Computed properties of CaTiSiGeO7 (P1)

This crystal was modelled from CaZrSi2O7 (C2) by replacing 50% of the Si by Ge in an ordered pattern, then replacing Zr by Ti.

Structure relaxed by HSE06 in the program VASP. Also run on that structure: TPSS (VASP). Relaxed separately: r2SCAN (VASP) and the machine-learned potential MACE-MPA-0+D3(BJ).

Computing times, on virtual CPUs of a shared Intel Xeon server
Method | k-points | One run
HSE06 (VASP) | 3×3×3 | 8.3 min on 16 CPUs
r2SCAN (VASP) | 4×4×5 | 5.2 min on 1 CPU
TPSS (VASP) | 4×4×5 | 6.1 min on 1 CPU
DD-PBE0 (VASP) | 3×3×3 | 3.8 min on 16 CPUs
HSE06+BSE (VASP) | 5×5×6 | 27 min on 16 CPUs
MACE-MPA-0+D3(BJ) | n/a | under 1 s on 1 CPU
One run is the wall time to compute the 11-atom cell from scratch, at fixed geometry with those k-points, plus any analysis of its bands, orbitals and charges, which differs between methods. One run of DD-PBE0 (VASP) leaves out the run for its permittivity. Semilocal runs correct the energies, forces and stresses of HSE06 (VASP) for a coarse k-mesh, and a single run's time leaves them out. The time of a method with +BSE in its name includes its semilocal bands and screening, but not the run whose gap it borrows.

The HSE06 k-mesh is coarse, which can put its gap about 0.05 eV off.

The crystal is triclinic (P1). Its primitive cell in POSCAR format:
CaTiSiGeO7
1.0
3.4017 -4.1835 0.0685
3.4146 4.1943 -0.0459
-0.9293 -0.0607 4.5978
O Ge Si Ca Ti
7 1 1 1 1
Direct
0.7835 0.1939 0.4781
0.3222 0.9085 0.2867
0.0846 0.6768 0.7473
0.7127 0.639 0.2269
0.3972 0.303 0.7469
0.5705 0.8793 0.7998
0.1432 0.4152 0.1873
0.9304 0.5042 0.4191
0.5039 0.0687 0.576
0.9734 0.9921 0.0419
0.3871 0.6107 0.99

Ca has 6 O at 2.26 to 2.58 Å; Ti has 6 O at 1.89 to 2.08 Å; Si has 4 O at 1.61 to 1.66 Å.

Property | Method and value
Band gap (eV) | HSE06 gives 4.96, r2SCAN gives 3.59, TPSS gives 3.30
Formation energy (eV/atom) | HSE06 gives −2.800, r2SCAN gives −2.912, MACE-MPA-0+D3(BJ) gives −2.868
Volume per atom (Å³) | HSE06 gives 11.94, r2SCAN gives 11.99, MACE-MPA-0+D3(BJ) gives 12.11
Bulk modulus (GPa) | MACE-MPA-0+D3(BJ) gives 140
Harmonic-mean hole mass (m_e) | r2SCAN gives 2.50

In HSE06 the gap is nearly direct; the valence edge is mainly O p. Excitons were added by the Bethe-Salpeter equation (HSE06+BSE, in VASP), on PBEsol bands moved rigidly to the gap of HSE06. In tests, such excitons' binding energies lay up to 35% above those of published calculations. The ions are held still. In a polar crystal their screening weakens the real binding, at times severalfold if it is well under 1 eV. The equation's k-mesh and limited bands can put its refractive index 5% off, or 10% near the absorption edge. HSE06's gap is often 1 to 3 eV too narrow in a wide-gap crystal, and about 1 eV in a thin film, which puts the excitons too low by as much, and an index up to 15% too high. In HSE06+BSE, the lowest direct exciton's binding energy is 1.25 eV, the lowest bright exciton's energy is 3.82 eV and the mean refractive index at 589 nm is 2.03. The binding energy counts from the smallest direct gap, and that exciton is dark or weak.

At 0 K, MACE-MPA-0+D3(BJ) finds no imaginary vibration at the zone centre.